Relaxed structures: MoRu2Co

In MoRu2Co, every Mo atom was replaced by Ni or Ir. Each began in the structure of MoRu2Co, and the atoms and the lattice relaxed within its symmetry.

MoRu2Co (P-6m2), spin-polarized, relaxed in PBEsol (VASP):
{"group": "P-6m2", "cell": {"a": 2.691, "c": 8.404}, "sites": [["Co", "1a", 0, 0, 0], ["Mo", "1b", 0, 0, 0.5], ["Ru", "2h", "1/3", "2/3", 0.2378]]}

NiRu2Co (P-6m2), held on the lattice of MoRu2Co, spin-polarized, relaxed in PBEsol (VASP):
{"group": "P-6m2", "cell": {"a": 2.691, "c": 8.404}, "sites": [["Co", "1a", 0, 0, 0], ["Ni", "1b", 0, 0, 0.5], ["Ru", "2h", "1/3", "2/3", 0.2452]]}
